Computed properties of Y2ScAlO6 (I4/m)

This crystal was modelled from Lu2ScAlO6 (I4/m; itself made from LaAlO3 by substitution) by replacing Lu by Y.

VASP relaxed the cell in PBEsol, with PBE PAW potentials (O, Al, Sc_sv, Y_sv), a 520 eV cutoff, Gaussian smearing of 0.02 eV, at least 30 steps in each loop of a response to a field. That geometry also served for r2SCAN (VASP). A copy was also relaxed with the machine-learned potential MACE-MPA-0.

Computing times, on virtual CPUs of a shared server
Method | k-points | One run
PBEsol (VASP) | 7×7×7 | 3.6 min on 1 CPU
r2SCAN (VASP) | 7×7×7 | 5 min on 2 CPUs
MACE-MPA-0 | n/a | under 1 s on 1 CPU
One run is the wall time to compute the 10-atom cell from scratch, at fixed geometry with those k-points, plus any analysis of its bands, orbitals and charges, which differs between methods.

A machine-learned potential finds that this structure, once disturbed, distorts and gains at least 66 meV per atom.

The crystal is tetragonal, I4/m (No. 87), with a = 5.379 Å, c = 7.640 Å. Its sites are O 8h (0.186, 0.335, 0), 4e (0, 0, 0.261); Al 2b (0, 0, 1/2); Sc 2a (0, 0, 0); Y 4d (0, 1/2, 1/4). Y has 8 O at 2.33 to 2.69 Å; Sc has 6 O at 1.99 to 2.06 Å; Al has 6 O at 1.83 to 1.91 Å.

Property | PBEsol | MACE-MPA-0 | r2SCAN
Band gap (eV) | 3.36 | n/a | 3.94
Formation energy (eV/atom) | −3.450 | −3.447 | n/a
Volume per atom (Å³) | 11.05 | 11.51 | n/a
Harmonic-mean electron mass (m_e) | 0.810 | n/a | 0.803

In PBEsol the gap is direct; the valence edge is mainly O p; the conduction edge is mainly Y d.

At 0 K, MACE-MPA-0 finds it unstable, with imaginary vibration at the zone centre (down to 208i cm⁻¹).